Relaxed structures from a DFT study of interstitial Cr in MgAl2O4 (Fd-3m)

They can include metastable forms and reference structures, such as a clean host or a free molecule. Learned potentials proposed many of the starting structures, and made any amorphous part.

A periodic cell (Al52CrMg26O104, charge -1, atomic moments summing to 2.5 μB), relaxed in r2SCAN:
183
Lattice="12.1271 4.0424 0 4.0424 0 12.1271 0 -12.1271 4.0424" pbc="T T T"
Mg 9.084 0.996 1.027
O 1.905 -2.144 1.915
O 4.169 0.087 1.897
O 12.228 0.116 1.931
Al 2.004 -4.05 2.043
O 9.988 -2.094 1.965
Al 8.085 -2.025 2.044
Al 6.067 -0.022 2.019
Al 12.111 2.015 2.019
O 6.171 -1.924 2.147
O 7.966 -0.115 2.148
O 10.192 2.131 2.129
O 3.905 -4.162 2.16
Mg 7.067 -5.046 3.042
Mg 3.054 -1.04 3.001
Mg 11.118 -0.991 3.072
O 6.165 -0.119 3.94
O 11.999 2.129 3.926
O 6.178 -8.237 3.965
Al 8.08 -8.096 4.05
O 3.904 -5.951 3.971
O 11.996 -5.964 3.959
O 2.112 -4.143 3.957
O 10.199 -4.149 3.976
Al 4.017 -4.035 4.046
Al 6.057 -2.027 4.05
O 7.97 -1.913 3.96
Al 8.073 0.007 4.048
Al 10.082 2.051 4.03
O 4.176 -10.238 4.145
Al 1.995 -6.058 4.077
Al 10.088 -6.066 4.063
Al 12.117 -4.049 4.085
O 5.92 -3.939 4.141
O 1.958 0.03 4.137
O 9.984 0.157 4.143
O 1.904 -7.973 4.17
O 9.979 -7.979 4.16
O 8.171 -6.185 4.157
O 4.145 -2.134 4.151
O 12.225 -2.124 4.187
O 8.166 1.927 4.155
Mg 5.056 -7.083 5.034
Mg 0.991 -11.124 5.076
Mg 9.097 -3.026 5.115
Mg 5.03 0.99 5.054
Mg 13.135 1.043 5.051
O 5.973 -10.246 5.945
O 4.132 -3.917 5.946
O 5.924 -2.128 5.945
O 8.179 0.139 5.949
O 9.978 1.968 5.941
Al 4.074 -10.12 6.033
Al 2.036 -8.11 6.047
O 8.176 -7.977 5.961
O 1.913 -6.18 5.982
O 9.97 -6.182 5.956
Al 6.024 -4.048 6.043
O 12.239 -3.937 5.965
Al 10.126 0.083 6.028
O 2.195 -10.023 6.111
O 3.97 -8.21 6.145
O 12 -8.236 6.142
Al 10.094 -8.086 6.06
Al 8.059 -6.062 6.057
O 7.885 -4.158 6.115
Al 4.025 -2.007 6.065
Al 12.114 -2.013 6.085
O 10.203 -1.786 6.12
O 6.135 -5.967 6.177
O 2.12 -1.906 6.185
O 3.927 -0.119 6.185
O 12.04 -0.077 6.176
Mg 6.979 -0.936 7.03
Mg 7.051 -9.102 7.064
Mg 11.113 -5.101 7.102
Mg 3.038 -5.023 7.061
O 9.844 -3.723 7.792
O 3.983 -10.025 7.931
O 2.211 -8.25 7.906
O 10.201 -0.012 7.913
Al 2.086 -10.172 8.02
O 10.207 -8.186 7.954
O 12.379 -6.282 7.989
O 7.958 -5.927 7.96
O 6.126 -4.156 7.952
Al 8.032 -3.994 8.019
O 3.919 -1.9 7.983
Al 9.905 -1.856 7.991
O 12.055 -1.876 7.978
Al 4.072 -8.109 8.057
Al 12.149 -8.103 8.058
Al 6.047 -6.056 8.081
Al 4.001 0.023 8.091
Al 12.127 0.026 8.086
Al 14.142 2.037 8.088
O 5.949 -7.971 8.194
O 4.114 -6.176 8.205
O 8.033 -2.069 8.163
O 5.897 0.133 8.211
O 14.051 0.121 8.208
O 12.235 1.937 8.192
Mg 13.517 -2.885 8.969
Mg 9.004 -7.156 9.057
Cr 11.271 -3.622 9.148
Mg 5.061 -3.006 9.094
Mg 9.074 1.015 9.116
O 9.883 -1.849 9.848
O 12.22 -7.928 9.949
O 14.099 -6.224 9.918
Al 12.189 -5.896 9.943
O 4.125 -7.972 9.99
O 5.941 -6.187 9.992
O 8.06 -3.919 9.986
O 4.113 0.121 10.008
O 12.256 0.124 9.998
O 14.042 1.928 10
Al 8.046 -10.102 10.121
Al 6.022 -8.109 10.122
Al 14.13 -8.081 10.087
Al 4.069 -6.039 10.133
Al 8.058 -1.973 10.084
Al 6.019 0.016 10.128
Al 14.171 0.039 10.132
Al 12.129 2.024 10.108
O 6.122 -10.017 10.229
O 7.9 -8.238 10.235
O 3.968 -4.12 10.237
O 6.145 -1.886 10.236
O 7.903 -0.059 10.226
O 10.223 2.088 10.247
O 14.333 -1.824 10.273
Al 9.72 -4.508 10.407
O 12.717 -4.047 10.366
O 9.707 -6.25 10.536
Mg 2.927 -9.054 11.092
Mg 11.107 -9.03 11.11
Mg 11.12 -1.045 11.075
Mg 15.152 3.034 11.139
Mg 7.016 -5.118 11.174
O 7.923 -10.01 12.04
O 6.119 -8.207 12.036
O 14.232 -8.183 12.013
O 11.99 -5.952 11.968
O 3.965 -5.932 12.048
O 7.975 -1.914 12.008
O 6.157 -0.112 12.044
O 14.275 -0.089 12.046
O 12.031 2.12 12.023
Al 6.005 -10.101 12.142
Al 4.05 -4.033 12.146
Al 12.189 -4.042 12.13
Al 6.057 -2.02 12.135
Al 8.084 -0.006 12.119
Al 10.127 1.976 12.134
O 4.087 -10.192 12.243
Al 8.039 -8.102 12.172
O 10.17 -4.255 12.169
O 4.148 -2.135 12.246
Al 14.167 -2.011 12.17
O 10.011 0.075 12.236
Al 10.104 -6.187 12.279
O 5.953 -3.931 12.261
O 12.24 -2.127 12.267
O 9.957 -8.066 12.354
O 8.064 -6.223 12.392
O 14.132 -3.899 12.379
Mg 13.115 -7.058 13.134
Mg 5.029 -7.088 13.182
Mg 9.066 -3.031 13.179
O 5.898 -10.207 14.056
O 8.16 -8.024 14.118
O 9.973 -6.237 14.133
O 12.242 -3.932 14.061
Al 4.001 -10.094 14.163
Al 10.07 -8.148 14.215
Al 8.031 -6.101 14.217
Al 14.152 -4.02 14.212
O 3.929 -8.19 14.326
O 12.008 -8.2 14.271
O 6.121 -5.957 14.318
O 14.229 -5.95 14.292
Mg 7.035 -9.142 15.202

A periodic cell (Al52CrMg26O104, charge +1, atomic moments summing to 4.1 μB), relaxed in r2SCAN:
183
Lattice="12.1271 4.0424 0 4.0424 0 12.1271 0 -12.1271 4.0424" pbc="T T T"
Mg 9.094 1.013 1.02
O 1.91 -2.125 1.92
O 10.006 -2.132 1.928
O 4.158 0.107 1.897
O 12.243 0.119 1.933
Al 2.02 -4.034 2.034
Al 8.095 -2.008 2.03
Al 6.075 0 2.008
Al 12.124 2.031 2.027
O 3.924 -4.153 2.135
O 6.186 -1.897 2.126
O 7.982 -0.099 2.133
O 10.212 2.13 2.134
Mg 7.068 -5.071 3.019
Mg 3.027 -0.989 3.02
Mg 11.114 -1 3.038
O 6.175 -8.226 3.923
O 12.018 -5.957 3.943
O 10.222 -4.157 3.95
O 7.99 -1.889 3.93
O 6.182 -0.089 3.921
O 12.006 2.145 3.932
Al 8.08 -8.107 4.031
Al 10.095 -6.081 4.027
Al 2.034 -6.043 4.046
O 3.933 -5.933 3.963
O 2.148 -4.14 3.961
Al 4.078 -4.001 3.995
Al 12.128 -4.048 4.042
Al 6.087 -1.992 4.022
Al 8.084 0.016 4.038
Al 10.097 2.032 4.046
O 4.154 -10.229 4.14
O 9.988 -7.995 4.137
O 8.177 -6.194 4.138
O 5.989 -3.904 4.115
O 4.177 -2.087 4.115
O 1.924 -7.952 4.164
O 12.257 -2.115 4.164
O 1.898 0.109 4.156
O 9.994 0.123 4.155
O 8.189 1.925 4.156
Mg 1.01 -11.131 5.049
Mg 5.071 -7.092 5.025
Mg 9.089 -3.024 5.041
Mg 5.06 1.009 5.047
Mg 13.127 1.036 5.039
O 5.957 -10.225 5.941
O 8.173 -7.992 5.94
O 9.956 -6.212 5.918
O 4.247 -3.832 5.862
O 5.994 -2.089 5.929
Al 4.053 -10.123 6.047
Al 2.047 -8.114 6.025
O 1.93 -6.154 6.046
Al 8.06 -6.084 6.043
Al 6.115 -4.002 6.022
O 12.243 -3.927 5.952
Al 4.082 -1.965 6.027
Al 12.096 -1.992 6.023
O 8.192 0.124 5.954
O 9.985 1.923 5.96
O 3.956 -8.212 6.149
Al 10.089 -8.106 6.052
Al 10.09 0.017 6.057
Al 14.144 4.036 6.065
O 2.129 -10.005 6.174
O 12.006 -8.187 6.173
O 6.144 -5.935 6.159
O 7.987 -4.161 6.163
O 2.154 -1.929 6.166
O 10.207 -1.907 6.175
O 3.929 -0.094 6.168
O 12.002 -0.082 6.153
Mg 3.194 -4.898 6.868
Mg 11.054 -5.119 6.979
Mg 7.063 -9.101 7.07
Mg 7.085 -0.991 7.082
O 2.189 -8.162 7.919
O 6.157 -4.147 7.949
O 12.052 -1.849 7.913
O 3.929 -10.005 7.972
O 10.201 -8.187 7.97
O 7.959 -5.959 7.958
O 3.944 -1.925 7.952
O 10.205 -0.112 7.978
Al 2.019 -10.127 8.092
Al 4.075 -8.118 8.067
Al 12.107 -8.084 8.084
Al 6.058 -6.043 8.066
Al 8.078 -4.055 8.082
Al 10.078 -2.023 8.09
Al 4.039 0.008 8.083
Al 12.098 0.034 8.068
Al 14.176 2.015 8.069
O 5.937 -7.943 8.173
O 12.208 -6.172 8.197
O 4.03 -6.14 8.175
O 9.989 -3.962 8.187
O 8.186 -2.144 8.194
O 14.078 -0.015 8.173
O 5.942 0.114 8.19
O 12.273 1.893 8.175
Mg 14.028 -2.147 8.387
Cr 12.369 -3.768 8.682
Mg 9.071 -7.083 9.094
Mg 5.062 -3.026 9.099
Mg 9.076 1.013 9.094
O 4.153 -7.957 9.98
O 12.228 -7.998 10.006
O 5.939 -6.154 9.969
O 14.014 -6.183 10.003
O 8.17 -3.948 9.997
O 9.984 -2.16 10
O 4.144 0.107 9.991
O 12.259 0.106 9.979
O 14.063 1.892 9.968
Al 8.073 -10.096 10.108
Al 6.056 -8.081 10.106
Al 8.073 -2.026 10.109
Al 6.057 0 10.104
Al 12.131 2.009 10.102
O 6.159 -9.985 10.206
O 7.951 -8.189 10.218
Al 12.09 -6.127 10.202
Al 4.075 -6.048 10.172
O 3.956 -4.134 10.244
Al 10.044 -4.081 10.201
O 6.169 -1.911 10.219
O 7.968 -0.118 10.206
Al 14.169 0.027 10.171
O 10.222 2.108 10.202
O 10.164 -6.003 10.265
O 14.301 -1.875 10.252
O 11.905 -4.276 10.444
Mg 3.001 -9.068 11.099
Mg 11.105 -9.102 11.136
Mg 7.063 -5.063 11.137
Mg 11.147 -1.047 11.097
Mg 15.167 3.021 11.115
O 7.952 -9.998 12.016
O 6.152 -8.19 12.014
O 14.263 -8.21 12.013
O 3.946 -5.951 12.049
O 7.969 -1.914 12.014
O 6.173 -0.112 12.013
O 14.267 -0.106 12.046
O 12.025 2.109 12.004
Al 6.043 -10.101 12.122
Al 8.063 -8.095 12.139
O 11.977 -6.028 12.111
O 10.148 -4.192 12.108
Al 6.062 -2.02 12.132
Al 14.137 -2.042 12.137
Al 8.091 -0.009 12.115
Al 10.113 1.996 12.114
O 4.134 -10.206 12.231
Al 10.073 -6.094 12.174
Al 12.101 -4.074 12.22
Al 4.05 -4.037 12.157
O 4.153 -2.128 12.25
O 10.007 0.092 12.219
O 9.967 -8.004 12.257
O 8.161 -6.195 12.263
O 5.955 -3.931 12.254
O 14.035 -3.944 12.273
O 12.236 -2.144 12.267
Mg 5.058 -7.078 13.163
Mg 13.159 -7.107 13.168
Mg 9.075 -3.006 13.168
O 5.941 -10.217 14.037
Al 4.038 -10.107 14.148
O 8.172 -7.992 14.056
O 9.967 -6.207 14.075
O 12.245 -3.93 14.081
Al 10.093 -8.111 14.153
Al 8.072 -6.077 14.165
Al 14.156 -4.04 14.164
O 3.94 -8.195 14.279
O 12.018 -8.226 14.253
O 14.262 -5.957 14.268
O 6.169 -5.946 14.281
Mg 7.061 -9.111 15.166

A periodic cell (Al52CrMg26O104, charge +3, atomic moments summing to 2.7 μB), relaxed in r2SCAN:
183
Lattice="12.1271 4.0424 0 4.0424 0 12.1271 0 -12.1271 4.0424" pbc="T T T"
Mg 9.083 1.045 1.022
O 10.012 -2.156 1.89
O 1.907 -2.12 1.943
O 4.161 0.12 1.931
O 12.229 0.129 1.936
Al 2.022 -4.03 2.034
Al 8.091 -2.012 2.035
Al 6.076 -0.001 2.022
Al 12.13 2.027 2.03
O 3.938 -4.15 2.137
O 6.192 -1.921 2.137
O 7.993 -0.108 2.14
O 10.2 2.169 2.169
Mg 7.064 -5.042 3.016
Mg 3.046 -1.012 3.039
Mg 11.107 -1.01 3.03
O 6.162 -8.189 3.923
O 3.934 -5.958 3.93
O 12.01 -5.95 3.94
O 2.128 -4.151 3.937
O 10.218 -4.154 3.926
O 7.994 -1.923 3.938
O 6.188 -0.114 3.935
Al 8.068 -8.088 4.012
Al 2.026 -6.053 4.029
Al 10.098 -6.064 4.024
Al 12.106 -4.058 4.038
Al 4.042 -4.044 4.05
Al 8.089 -0.007 4.048
O 11.987 2.158 3.962
O 9.982 -7.985 4.117
O 8.173 -6.175 4.116
O 12.221 -2.154 4.15
Al 6.074 -2.028 4.05
Al 10.086 2.02 4.055
O 4.158 -10.206 4.163
O 1.886 -7.985 4.151
O 5.958 -3.944 4.164
O 4.159 -2.131 4.163
O 10.001 0.123 4.158
O 1.897 0.155 4.151
O 8.194 1.936 4.173
Mg 5.062 -7.064 5.045
Mg 5.059 0.998 5.037
Mg 1.007 -11.102 5.064
Mg 9.109 -3.053 5.072
Mg 13.14 1.012 5.052
O 8.176 -7.983 5.934
O 1.919 -6.165 5.928
O 9.956 -6.199 5.884
O 5.954 -10.207 5.961
Al 4.061 -10.106 6.05
Al 2.054 -8.062 6.002
Al 10.088 -8.101 5.991
Al 8.053 -6.08 5.993
O 4.15 -3.946 5.966
O 5.955 -2.143 5.967
Al 12.126 -1.97 6.009
O 8.198 0.115 5.963
O 9.989 1.941 5.953
Al 6.047 -4.045 6.063
O 12.258 -3.901 6.064
Al 4.043 -2.028 6.062
Al 2.045 -0.003 6.075
Al 10.107 0.018 6.06
Al 8.057 1.991 6.091
O 2.147 -9.969 6.18
O 3.924 -8.162 6.202
O 12.011 -8.179 6.195
O 6.187 -5.977 6.214
O 7.967 -4.166 6.189
O 2.124 -1.892 6.16
O 10.208 -1.886 6.164
O 3.929 -0.092 6.173
O 12.026 -0.108 6.187
Mg 7.074 -9.098 7.073
Mg 3.015 -5.065 7.091
Mg 7.078 -1.016 7.067
Mg 10.324 -5.85 7.673
O 11.998 -2.014 7.942
Al 2.061 -10.126 8.049
O 3.924 -9.948 7.989
O 1.999 -8.167 7.994
O 10.225 -8.011 7.983
O 8.131 -5.947 7.982
O 6.178 -4.184 8.002
Cr 12.13 -3.949 7.997
O 3.923 -1.914 7.966
O 10.24 -0.106 7.979
Al 4.1 -8.063 8.065
Al 12.145 -8.123 8.074
Al 6.062 -6.07 8.102
Al 8.029 -4.019 8.073
Al 10.076 -1.958 8.065
Al 4.067 -0.041 8.113
Al 12.152 0.005 8.098
Al 14.142 2.028 8.079
O 5.963 -7.978 8.24
O 4.16 -6.179 8.213
O 12.225 -6.009 8.183
O 10.138 -3.946 8.176
O 8.214 -2.158 8.176
O 5.978 0.069 8.222
O 14.037 0.117 8.191
O 12.242 1.916 8.182
Mg 5.058 -3.004 9.094
Mg 9.103 1.005 9.111
Mg 8.969 -7.193 9.272
Mg 13.935 -3.619 9.899
O 3.999 -7.963 9.998
O 12.249 -7.93 9.97
O 5.953 -6.198 10.015
O 14.042 -6.061 9.984
O 8.213 -3.946 9.962
O 9.994 -2.132 9.977
O 4.168 0.078 10.024
O 12.236 0.118 9.984
O 14.031 1.923 9.982
Al 12.134 -6.085 10.137
Al 4.072 -5.974 10.133
O 10.223 -5.932 10.115
O 12.036 -4.129 10.061
Al 10.074 -3.998 10.136
Al 8.083 -2.007 10.121
Al 6.076 -0.015 10.135
Al 14.147 0.031 10.106
Al 12.119 2.03 10.094
O 6.124 -10.013 10.247
Al 6.024 -8.115 10.16
O 3.955 -4.106 10.231
O 6.194 -1.924 10.231
O 7.991 -0.122 10.226
O 10.21 2.14 10.208
O 7.894 -8.258 10.29
O 14.296 -1.829 10.251
Mg 11.132 -9.094 11.118
Mg 7.055 -5.024 11.13
Mg 11.131 -1.007 11.102
Mg 15.158 3.012 11.114
Mg 3.164 -9.256 11.249
O 7.964 -10.017 12.044
O 6.123 -8.219 12.047
O 14.257 -8.166 12.004
O 3.949 -5.919 12.036
O 12.011 -5.918 11.982
O 10.236 -4.142 11.983
O 7.988 -1.919 12.024
O 6.19 -0.111 12.044
O 14.265 -0.061 12.041
O 12.012 2.138 12.004
Al 10.085 -6.069 12.129
Al 4.05 -4.004 12.149
O 14.03 -3.925 12.063
Al 8.097 0.001 12.139
Al 10.109 2.023 12.12
Al 6.086 -10.151 12.174
Al 8.055 -8.102 12.165
O 9.988 -7.958 12.202
O 8.191 -6.168 12.209
Al 12.113 -4.017 12.174
O 12.244 -2.133 12.237
Al 6.07 -2.009 12.152
Al 14.164 -1.935 12.155
O 10.006 0.11 12.242
O 4.213 -10.296 12.314
O 5.955 -3.912 12.258
O 4.153 -2.109 12.265
Mg 13.126 -7.073 13.142
Mg 5.049 -7.054 13.162
Mg 9.098 -3.025 13.154
O 8.191 -7.963 14.034
O 9.995 -6.16 14.012
O 12.269 -3.945 14.019
O 5.973 -10.24 14.077
Al 10.102 -8.083 14.142
Al 8.082 -6.051 14.148
Al 4.066 -10.139 14.187
O 3.927 -8.207 14.243
O 12 -8.186 14.236
O 14.264 -5.945 14.231
Al 14.168 -4.049 14.155
O 6.176 -5.944 14.264
Mg 7.083 -9.096 15.162

A periodic cell (Al24CrMg12O48, charge +4, atomic moments summing to 1.8 μB), relaxed in r2SCAN:
85
Lattice="-8.0847 -4.0424 4.0424 -4.0424 4.0424 8.0847 -4.0424 8.0847 -4.0424" pbc="T T T"
Al -4.013 6.115 -2.038
O -5.93 6.23 -1.936
O -9.99 3.99 -0.146
Al -6.018 6.086 -0.102
O -4.126 6.217 -0.13
Al -8.064 4.09 -0.023
O -5.93 8.001 0.037
O -3.939 1.914 0.119
O -6.136 4.234 0.119
O -7.902 6.006 0.119
Al -2.061 2.031 0.164
Mg -7.251 9.257 0.831
Mg -7.137 0.991 0.992
Mg -11.111 5.093 1.021
O -10.174 1.929 1.869
O -7.939 4.222 1.899
Al -2.018 0.033 2.037
O -3.935 0.137 1.963
O -2.177 1.927 2.011
Al -4.113 2.037 2.005
Al -6.071 4.013 1.973
Al -8.116 6.092 1.974
Al -10.104 0.064 2.054
O -6.048 2.163 2.149
O -4.198 3.942 2.119
O -12.233 3.982 2.144
O -6.097 6.067 2.085
O -9.941 6.2 2.149
O -8.069 8.011 2.109
Mg -5.697 8.032 2.134
O -8.227 -0.139 2.156
Mg -5.056 -1.031 3.014
Mg -9.063 3.05 3
O -8.284 -1.939 3.939
O -10.051 -0.157 3.915
O -4.324 2.221 3.892
O -5.975 4.224 3.92
O -7.963 6.228 3.91
Cr -5.783 6.195 3.924
O -9.928 7.981 3.915
Al -6.144 1.929 4.029
Al -4.029 4.021 4.019
Al -12.02 4.084 4.011
Al -10.101 6.09 4.048
Al -8.091 8.164 4.04
Al -8.122 -0.008 4.063
O -11.964 5.999 4.145
O -6.092 8.124 4.079
O -7.914 10.027 4.127
O -6.191 0.065 4.156
O -7.999 1.916 4.167
O -10.117 4.196 4.154
Mg -11.146 1.033 5.067
Mg -11.071 9.094 5.052
Mg -7.369 4.887 5.184
O -5.987 6.193 5.837
O -6.178 1.917 5.936
O -11.948 4.224 5.922
O -3.958 4.18 5.928
O -10.121 5.994 5.941
O -7.936 8.239 5.92
O -7.976 0.094 5.953
Al -6.071 0.013 6.061
Al -8.115 1.974 6.11
Al -10.134 4.019 6.12
O -14.035 6.086 6.145
Al -12.018 6.134 6.051
O -10.025 2.096 6.218
O -12.236 8.001 6.155
O -8.272 3.827 6.296
Mg -9.084 -0.983 7.105
Mg -5.073 3.058 7.084
Mg -9.05 7.132 7.088
O -8.193 2.093 8.026
O -10.018 3.912 8.03
O -12.225 6.232 7.954
O -12.126 1.937 8.128
Al -10.059 2.031 8.091
Al -14.113 6.176 8.089
O -10.262 0.119 8.194
Al -8.109 4.016 8.151
O -6.188 4.195 8.21
O -10.259 1.923 9.974
Al -10.102 0.016 10.083
Al -12.085 2.017 10.205

A periodic cell (Al52CrMg26O104, charge +2, atomic moments summing to 3.5 μB), relaxed in r2SCAN:
183
Lattice="12.1271 4.0424 0 4.0424 0 12.1271 0 -12.1271 4.0424" pbc="T T T"
Mg 9.301 0.861 0.862
O 1.917 -2.143 1.904
O 10.007 -2.111 1.902
O 4.122 0.088 1.9
O 12.235 0.103 1.896
Al 2.041 -4.053 2.02
Al 8.108 -2.026 2.003
Al 5.993 -0.036 2.002
Al 12.156 1.999 2.002
O 3.956 -4.161 2.131
O 6.209 -1.895 2.115
O 7.993 0.03 2.109
O 10.129 2.118 2.124
Mg 7.739 2.137 2.164
Mg 7.091 -5.053 3.028
Mg 3.025 -1.025 3.039
Mg 11.142 -1.026 3.035
O 6.187 -8.22 3.931
O 3.956 -5.966 3.941
O 12.018 -5.966 3.934
O 2.148 -4.158 3.926
O 10.214 -4.161 3.934
O 8.001 -1.897 3.9
O 6.194 -0.114 3.914
O 12.022 2.116 3.91
Al 8.082 -8.078 4.011
Al 2.036 -6.071 4.043
Al 10.121 -6.064 4.034
Al 4.062 -4.053 4.042
Al 12.134 -4.044 4.041
Al 6.073 -2.024 4.037
O 4.125 -10.228 4.135
O 1.908 -7.977 4.146
O 5.985 -3.929 4.149
O 4.174 -2.136 4.139
O 12.246 -2.135 4.149
Al 8.098 -0.042 4.057
O 1.905 0.101 4.148
O 8.233 1.908 4.099
Al 10.171 1.98 4.063
O 9.984 -7.991 4.163
O 8.188 -6.2 4.172
O 10.005 0.097 4.152
Mg 1.023 -11.126 5.044
Mg 9.107 -3.028 5.047
Mg 5.07 1.032 5.022
Mg 13.159 1 5.048
Mg 5.074 -7.1 5.078
O 5.903 -10.254 5.923
O 1.91 -6.175 5.946
O 12.234 -3.931 5.944
O 5.981 -2.131 5.945
O 8.194 0.115 5.94
O 9.996 1.91 5.945
Al 10.163 -8.073 6.043
O 8.181 -8.034 6.013
O 9.99 -6.192 5.96
Al 8.088 -6.023 6.048
O 4.174 -3.928 5.95
Al 4.027 -10.105 6.067
Al 2.014 -8.09 6.053
Al 6.076 -4.032 6.058
Al 4.058 -2.014 6.052
Al 12.135 -2.023 6.056
Al 2.037 -0.005 6.058
Al 10.124 -0.013 6.071
Al 8.09 1.987 6.087
O 2.117 -10.005 6.169
O 3.91 -8.201 6.162
O 12.017 -8.221 6.165
O 6.192 -5.946 6.183
O 8.003 -4.157 6.19
O 2.143 -1.911 6.161
O 10.216 -1.91 6.173
O 3.951 -0.104 6.156
O 12.021 -0.104 6.166
Mg 3.021 -5.04 7.045
Mg 11.134 -5.044 7.063
Mg 7.083 -1.015 7.08
O 3.913 -10.001 7.968
O 2.113 -8.204 7.963
Cr 7.754 -8.237 7.956
O 10.214 -8.201 7.978
O 8.001 -6.035 7.988
O 6.206 -4.155 7.977
O 3.947 -1.908 7.963
O 12.019 -1.906 7.969
O 10.219 -0.102 7.971
Al 2.018 -10.11 8.076
Al 4.004 -8.087 8.067
Al 12.152 -8.085 8.094
Al 5.987 -6.017 8.092
Al 8.107 -4.029 8.101
Al 10.117 -2.021 8.084
Al 4.057 0.005 8.066
Al 12.135 -0.002 8.079
Al 14.165 2.023 8.075
O 5.844 -7.913 8.219
O 12.222 -6.18 8.203
O 4.113 -6.148 8.187
O 10.011 -3.949 8.207
O 8.209 -2.135 8.194
O 5.972 0.122 8.183
O 14.044 0.116 8.182
O 12.25 1.906 8.2
Mg 5.067 -3.025 9.079
Mg 13.145 -3.028 9.077
Mg 9.098 1.012 9.093
Mg 9.325 -6.932 9.191
O 7.977 -8.188 10.032
O 4.114 -7.975 10.004
O 12.234 -7.975 9.998
O 5.944 -6.163 9.999
O 14.047 -6.183 9.991
O 8.219 -3.944 9.997
O 10.005 -2.126 9.993
O 4.163 0.114 9.979
O 12.258 0.108 10.01
O 14.047 1.9 10.013
Al 5.977 -8.07 10.129
Al 4.034 -6.067 10.092
Al 12.179 -6.042 10.136
Al 10.144 -4.002 10.136
Al 8.091 -2.019 10.104
Al 6.069 -0.002 10.094
Al 14.186 -0.026 10.06
Al 12.148 1.994 10.094
O 6.191 -9.981 10.207
O 3.968 -4.165 10.184
O 12.056 -4.126 10.24
O 6.182 -1.917 10.204
O 14.273 -1.93 10.191
O 7.975 -0.108 10.204
O 10.246 2.111 10.228
O 10.301 -5.879 10.299
Mg 3.019 -9.107 11.122
Mg 11.137 -9.112 11.121
Mg 7.085 -5.056 11.115
Mg 11.123 -1.017 11.113
Mg 15.182 3.039 11.101
O 14.355 -0.191 11.933
O 8.003 -9.96 11.991
O 6.211 -8.177 11.994
O 14.27 -8.2 12.01
O 3.97 -5.985 11.999
O 7.976 -1.917 12.009
O 6.163 -0.124 12.002
Al 6.067 -10.104 12.123
Al 8.101 -8.068 12.144
O 12.056 -5.944 12.052
Al 4.099 -4.077 12.093
O 10.248 -4.124 12.052
Al 12.151 -4.033 12.142
Al 14.188 -2.06 12.101
Al 6.072 -2.029 12.114
Al 8.063 -0.011 12.113
Al 10.037 1.996 12.097
O 4.165 -10.206 12.229
O 10.006 -7.975 12.221
O 8.223 -6.181 12.225
Al 10.147 -6.038 12.168
O 5.973 -3.938 12.236
O 4.145 -2.148 12.232
O 12.266 -2.106 12.245
O 9.976 0.089 12.218
O 12.029 2.107 12.166
O 14.054 -3.934 12.251
Mg 5.07 -7.085 13.145
Mg 13.159 -7.095 13.144
Mg 9.097 -3.02 13.143
O 5.964 -10.207 14.023
O 8.21 -7.985 14.038
O 10.02 -6.191 14.048
O 12.255 -3.922 14.049
Al 4.05 -10.108 14.143
Al 10.113 -8.097 14.147
Al 8.101 -6.068 14.162
Al 14.161 -4.044 14.153
O 3.938 -8.199 14.261
O 12.038 -8.235 14.274
O 6.194 -5.961 14.254
O 14.26 -5.964 14.266
Mg 7.064 -9.089 15.158

A periodic cell (Al24CrMg12O48, charge +2, atomic moments summing to 3.5 μB), relaxed in r2SCAN:
85
Lattice="-8.0847 -4.0424 4.0424 -4.0424 4.0424 8.0847 -4.0424 8.0847 -4.0424" pbc="T T T"
Al -4.032 6.053 -1.996
Al -5.998 8.049 -2.031
O -5.934 6.179 -1.864
O -10.029 3.976 -0.076
O -4.135 6.173 -0.072
O -5.904 7.99 -0.092
Al -2.024 2.014 0.002
Al -8.131 4.118 0.009
Al -6.021 6.032 0.046
O -3.924 1.892 0.143
O -6.192 4.141 0.138
Cr -8.097 7.998 0.114
O -7.948 6.019 0.18
Mg -6.331 9.837 0.429
Mg -7.221 1.138 0.923
Mg -11.122 5.09 1.022
O -10.209 1.898 1.93
O -7.999 4.156 1.933
O -3.937 0.095 2.005
O -2.134 1.896 2.019
Al -4.057 2.04 1.998
Al -6.097 4.039 2.029
O -6.172 5.928 1.951
O -8.099 -0.134 2.132
O -5.975 2.03 2.142
O -4.181 3.891 2.15
Al -8.103 6.035 2.101
O -8.258 7.952 2.124
O -12.205 3.931 2.155
O -10.057 6.19 2.196
Mg -5.819 -0.429 2.296
Mg -9.153 3.067 3.044
Mg -5.087 7.097 3.029
O -8.232 -1.907 3.948
O -10.01 -0.115 3.94
O -4.175 2.016 3.941
O -5.98 3.9 3.935
Al -8.137 0.022 4.05
O -8.213 6.192 3.971
O -10.035 7.998 3.971
O -6.241 0.129 4.134
Al -6.143 2.047 4.074
Al -12.093 4.023 4.075
Al -4.103 4.051 4.052
Al -10.121 6.096 4.088
Al -8.091 8.107 4.052
O -8.026 1.948 4.154
O -10.235 4.197 4.193
O -12.154 5.971 4.203
O -6.174 8.206 4.176
O -7.99 9.997 4.186
Mg -11.131 1.001 5.084
Mg -7.096 5.052 5.065
Mg -11.134 9.141 5.114
O -7.973 0.178 5.917
O -3.976 4.131 5.942
O -6.206 1.931 5.956
O -12.008 4.181 6.012
O -10.246 5.978 5.994
O -7.982 8.194 5.977
Al -6.107 0.017 6.123
Al -8.106 2.06 6.066
Al -10.133 4.066 6.1
Al -12.132 6.115 6.126
Al -14.166 8.111 6.139
Al -6.095 8.085 6.061
O -10.024 2.147 6.209
O -8.238 3.958 6.213
O -14.046 6.224 6.24
O -5.965 6.18 6.175
O -12.261 8.023 6.198
Mg -8.982 -0.922 6.968
Mg -5.046 2.996 7.079
Mg -9.092 7.084 7.094
O -8.224 2.12 7.982
O -12.299 6.267 7.974
Al -10.137 1.96 8.067
O -10 3.926 8.149
Al -8.067 4.023 8.087
Al -14.19 6.088 8.099
O -10.26 -0.055 8.189
O -12.04 1.876 8.168
O -6.18 4.141 8.225
O -10.276 1.843 9.944
Al -12.185 1.966 10.099
